Ru2NiGe2 (I4mm)

Ru2NiGe2 was modelled from Ru2NiAl2 (I4mm; itself made from Ru2Al3 by substitution) by replacing Al by Ge.

Method
VASP relaxed the cell in r2SCAN, with PBE PAW potentials (Ni, Ge_d, Ru_pv), a 500 eV cutoff, Gaussian smearing of 0.1 eV. That geometry also served for RPA@r2SCAN (VASP). A copy was also relaxed with PBEsol (VASP) and the machine-learned potential MACE-MPA-0.

Computing times, on virtual CPUs of a shared Intel Xeon server
Method | k-points | One run
r2SCAN (VASP) | 12×12×12 | 3.7 min on 4 CPUs
PBEsol (VASP) | 12×12×12 | 2.4 min on 1 CPU
v2-sregTM (VASP) | 12×12×12 | 5.4 min on 2 CPUs
revTPSS (VASP) | 12×12×12 | 9.5 min on 1 CPU
RPA@r2SCAN (VASP) | n/a | 2.2 h on 16 CPUs
MACE-MPA-0 | n/a | under 1 s on 1 CPU
One run is the wall time to compute the 5-atom cell from scratch, at fixed geometry with those k-points, plus any analysis of its bands, orbitals and charges, which differs between methods. The RPA's time for a cell covers about twenty starts of its program, on the primitive cell and several k-meshes, which count as one run.

The properties listed below are for a state with no moment on Ni. The RPA's numerical error is about 5 meV per atom in a crystal with a clear gap and 15 in one without, or at times three times that, so it doesn't resolve smaller differences. Its formation energies count from magnetic elements whose own energies can be 0.1 to 0.2 eV per atom off. The density of states is a broadened average over interpolated bands, and can be 20% or more from the value at the Fermi level itself. A review of the runs doubts the density of states, as the average over energy may be far from the value at the Fermi level itself, and can even change the other way.

Structure
The crystal is tetragonal (I4mm). Its primitive cell in fractional coordinates:
a, b, c = 2.98, 2.98, 7.655 Å; α, β, γ = 101.22°, 78.78°, 90°
Ge 0.0039 0.9961 0.9922
Ge 0.7913 0.2087 0.4173
Ni 0.21 0.79 0.58
Ru 0.5968 0.4032 0.8063
Ru 0.398 0.602 0.2041

Properties
Method | Formation energy (eV/atom) | Volume per atom (Å³) | Bulk modulus (GPa) | Density of states at E_F (states/eV per atom)
r2SCAN | −0.092 | 13.07 | n/a | 0.85
PBEsol | −0.156 | 12.94 | n/a | 0.91
RPA@r2SCAN | −0.103 | n/a | n/a | n/a
MACE-MPA-0 | −0.150 | 13.26 | 219 | n/a

It has no band gap in r2SCAN, and the states at the Fermi level are mainly Ru d and Ni d.

Stability
At 0 K, MACE-MPA-0 finds it unstable, with imaginary vibration in a supercell of 80 atoms (down to 27i cm⁻¹).